Relaxed structures: CoNi3Cu2

Films of CoNi3Cu2 with (100) faces were cut to different thicknesses. Each has the bulk's composition, and bare surfaces. Indices refer to the conventional cell of the ordered crystal (Pmn21). The in-plane lattice was held at the bulk's, and all atoms relaxed.

CoNi3Cu2 (Pmn21), spin-polarized, relaxed in r2SCAN:
{"group": "Pmn2_1", "cell": {"a": 2.476, "b": 4.307, "c": 12.254}, "sites": [["Co", "2a", 0, 0.4239, 0.2476], ["Cu", "2a", 0, 0.0698, 0.0824], ["Cu", "2a", 0, 0.3989, 0.918], ["Ni", "2a", 0, 0.0757, 0.7521], ["Ni", "2a", 0, 0.1049, 0.4133], ["Ni", "2a", 0, 0.4258, 0.5866]]}

The (100) surface of CoNi3Cu2 (Pmn21), 3.7 Å film, spin-polarized, relaxed in PBEsol:
18
Lattice="4.2899 0 0 0 12.1599 0 0 0 15.4604" pbc="T T F"
Cu 2.53 1.011 6.515
Cu 3.985 11.165 6.52
Ni 3.91 3.035 6.599
Ni 2.531 5.015 6.589
Ni 3.776 7.118 6.605
Co 2.567 9.12 6.647
Ni 0.419 1.029 7.73
Co 1.757 3.014 7.73
Cu 0.378 5.056 7.73
Cu 1.642 7.071 7.73
Ni 0.428 9.165 7.73
Ni 1.817 11.176 7.73
Co 2.567 9.12 8.814
Cu 2.53 1.011 8.945
Ni 3.91 3.035 8.861
Ni 2.531 5.015 8.871
Ni 3.776 7.118 8.856
Cu 3.985 11.165 8.941

The (100) surface of CoNi3Cu2 (Pmn21), 3.7 Å film, spin-polarized, relaxed in r2SCAN:
18
Lattice="4.3073 0 0 0 12.254 0 0 0 15.4604" pbc="T T F"
Cu 2.556 0.999 6.515
Cu 4.01 11.258 6.518
Ni 3.928 3.057 6.595
Ni 2.516 5.07 6.587
Ni 3.818 7.162 6.605
Co 2.553 9.202 6.618
Ni 0.43 1.033 7.73
Co 1.778 3.031 7.73
Cu 0.361 5.102 7.73
Cu 1.662 7.134 7.73
Ni 0.398 9.238 7.73
Ni 1.828 11.25 7.73
Co 2.553 9.202 8.843
Cu 2.556 0.999 8.945
Ni 3.928 3.057 8.865
Ni 2.516 5.07 8.873
Ni 3.818 7.162 8.855
Cu 4.01 11.258 8.943

The (100) surface of CoNi3Cu2 (Pmn21), 4.9 Å film, spin-polarized, relaxed in PBEsol:
24
Lattice="4.2899 0 0 0 12.1599 0 0 0 16.6906" pbc="T T F"
Cu 2.557 1.005 6.541
Cu 3.976 11.159 6.53
Ni 3.905 3.035 6.604
Ni 2.532 5.018 6.624
Ni 3.792 7.133 6.625
Co 2.552 9.13 6.712
Ni 0.439 1.034 7.705
Co 1.758 3.023 7.689
Cu 0.358 5.061 7.688
Cu 1.679 7.074 7.675
Ni 0.396 9.137 7.702
Ni 1.808 11.15 7.7
Cu 2.611 0.994 9.016
Ni 3.894 3.057 8.988
Ni 2.482 5.07 8.991
Ni 3.851 7.114 8.985
Co 2.532 9.103 9.002
Cu 3.932 11.141 9.003
Co 1.738 3.05 9.979
Ni 0.498 1.053 10.065
Cu 1.733 7.085 10.149
Ni 0.385 9.115 10.087
Ni 1.758 11.098 10.067
Cu 0.314 5.079 10.16

The (100) surface of CoNi3Cu2 (Pmn21), 4.9 Å film, spin-polarized, relaxed in r2SCAN:
24
Lattice="4.3073 0 0 0 12.254 0 0 0 16.6906" pbc="T T F"
Cu 3.992 11.254 6.545
Cu 2.572 0.993 6.56
Ni 3.921 3.046 6.622
Ni 2.529 5.067 6.583
Ni 3.819 7.165 6.591
Co 2.528 9.218 6.639
Cu 1.687 7.14 7.645
Ni 0.445 1.036 7.735
Co 1.779 3.051 7.68
Cu 0.353 5.113 7.655
Ni 0.358 9.213 7.702
Ni 1.806 11.228 7.736
Cu 2.621 1.013 9.046
Ni 3.95 3.086 8.988
Ni 2.501 5.101 8.955
Ni 3.862 7.163 8.955
Co 2.529 9.178 9.01
Cu 3.954 11.24 9.036
Ni 0.488 1.038 10.1
Co 1.78 3.091 10.052
Cu 0.315 5.127 10.146
Cu 1.735 7.12 10.13
Ni 0.386 9.173 10.069
Ni 1.778 11.194 10.108

The (100) surface of CoNi3Cu2 (Pmn21), 6.2 Å film, spin-polarized, relaxed in PBEsol:
30
Lattice="4.2899 0 0 0 12.1599 0 0 0 17.9209" pbc="T T F"
Cu 2.544 1.016 6.52
Cu 3.983 11.168 6.502
Ni 3.912 3.04 6.622
Ni 2.519 5.01 6.606
Ni 3.788 7.118 6.616
Co 2.553 9.126 6.663
Ni 0.426 1.028 7.706
Co 1.772 3.035 7.731
Cu 0.353 5.07 7.7
Cu 1.679 7.078 7.694
Ni 0.385 9.139 7.68
Ni 1.828 11.133 7.682
Cu 2.545 0.987 8.96
Ni 3.943 3.007 8.96
Ni 2.491 5.034 8.96
Ni 3.846 7.162 8.96
Co 2.474 9.144 8.96
Cu 3.993 11.143 8.96
Ni 0.426 1.028 10.215
Co 1.772 3.035 10.19
Cu 0.353 5.07 10.221
Cu 1.679 7.078 10.227
Ni 0.385 9.139 10.241
Ni 1.828 11.133 10.239
Ni 3.912 3.04 11.299
Ni 2.519 5.01 11.315
Ni 3.788 7.118 11.305
Co 2.553 9.126 11.258
Cu 2.544 1.016 11.401
Cu 3.983 11.168 11.419

The (100) surface of CoNi3Cu2 (Pmn21), 6.2 Å film, spin-polarized, relaxed in r2SCAN:
30
Lattice="4.3073 0 0 0 12.254 0 0 0 17.9209" pbc="T T F"
Cu 2.58 1.003 6.51
Cu 4.01 11.254 6.499
Ni 3.937 3.066 6.603
Ni 2.515 5.052 6.567
Ni 3.82 7.14 6.605
Co 2.543 9.195 6.599
Ni 0.446 1.049 7.696
Co 1.787 3.07 7.675
Cu 0.334 5.117 7.693
Cu 1.694 7.134 7.689
Ni 0.35 9.203 7.681
Ni 1.833 11.217 7.68
Cu 2.569 0.994 8.96
Ni 3.97 3.036 8.96
Ni 2.467 5.049 8.96
Ni 3.871 7.237 8.96
Co 2.461 9.244 8.96
Cu 4.027 11.25 8.96
Ni 0.446 1.049 10.225
Co 1.787 3.07 10.246
Cu 0.334 5.117 10.228
Cu 1.694 7.134 10.232
Ni 0.35 9.203 10.239
Ni 1.833 11.217 10.241
Ni 3.937 3.066 11.318
Ni 3.82 7.14 11.316
Co 2.543 9.195 11.321
Cu 2.58 1.003 11.41
Ni 2.515 5.052 11.354
Cu 4.01 11.254 11.422

The (100) surface of CoNi3Cu2 (Pmn21), 7.4 Å film, spin-polarized, relaxed in PBEsol:
36
Lattice="4.2899 0 0 0 12.1599 0 0 0 19.1511" pbc="T T F"
Cu 2.545 1.009 6.54
Cu 3.977 11.163 6.521
Ni 3.906 3.031 6.625
Ni 2.531 5.016 6.603
Ni 3.797 7.134 6.609
Co 2.559 9.126 6.696
Ni 0.429 1.03 7.718
Co 1.765 3.036 7.72
Cu 0.359 5.067 7.682
Cu 1.685 7.075 7.68
Ni 0.398 9.144 7.72
Ni 1.812 11.144 7.706
Ni 3.855 7.129 8.947
Cu 2.552 1.001 8.982
Ni 3.932 3.014 8.964
Ni 2.487 5.026 8.956
Co 2.504 9.14 8.978
Cu 3.97 11.156 8.972
Ni 0.435 1.049 10.204
Co 1.786 3.06 10.173
Cu 0.32 5.076 10.18
Cu 1.738 7.081 10.169
Ni 0.358 9.094 10.187
Ni 1.803 11.106 10.195
Ni 3.891 3.064 11.431
Ni 2.478 5.064 11.445
Ni 3.861 7.11 11.433
Co 2.525 9.116 11.431
Cu 2.605 0.995 11.471
Cu 3.931 11.147 11.469
Ni 0.493 1.054 12.542
Co 1.731 3.046 12.455
Ni 0.384 9.111 12.526
Ni 1.758 11.096 12.548
Cu 0.313 5.083 12.63
Cu 1.745 7.089 12.612

The (100) surface of CoNi3Cu2 (Pmn21), 7.4 Å film, spin-polarized, relaxed in r2SCAN:
36
Lattice="4.3073 0 0 0 12.254 0 0 0 19.1511" pbc="T T F"
Cu 2.582 0.996 6.54
Cu 3.994 11.251 6.531
Ni 3.928 3.045 6.612
Ni 2.54 5.051 6.566
Ni 3.826 7.153 6.584
Co 2.561 9.201 6.638
Ni 0.452 1.035 7.717
Co 1.771 3.059 7.679
Cu 0.357 5.111 7.659
Cu 1.692 7.133 7.657
Ni 0.378 9.21 7.715
Ni 1.814 11.227 7.712
Ni 2.487 5.066 8.93
Ni 3.867 7.21 8.934
Cu 2.575 1.004 8.995
Ni 3.959 3.048 8.961
Co 2.49 9.228 8.976
Cu 4.001 11.257 8.988
Ni 0.44 1.083 10.217
Co 1.817 3.101 10.175
Cu 0.306 5.13 10.164
Cu 1.733 7.131 10.156
Ni 0.348 9.175 10.19
Ni 1.82 11.193 10.221
Ni 3.929 3.083 11.436
Ni 2.493 5.1 11.439
Ni 3.855 7.162 11.434
Cu 2.615 1.006 11.494
Co 2.536 9.186 11.472
Cu 3.951 11.238 11.492
Co 1.747 3.074 12.513
Ni 0.379 9.172 12.539
Ni 0.481 1.026 12.567
Cu 0.313 5.124 12.62
Cu 1.725 7.123 12.611
Ni 1.767 11.178 12.585
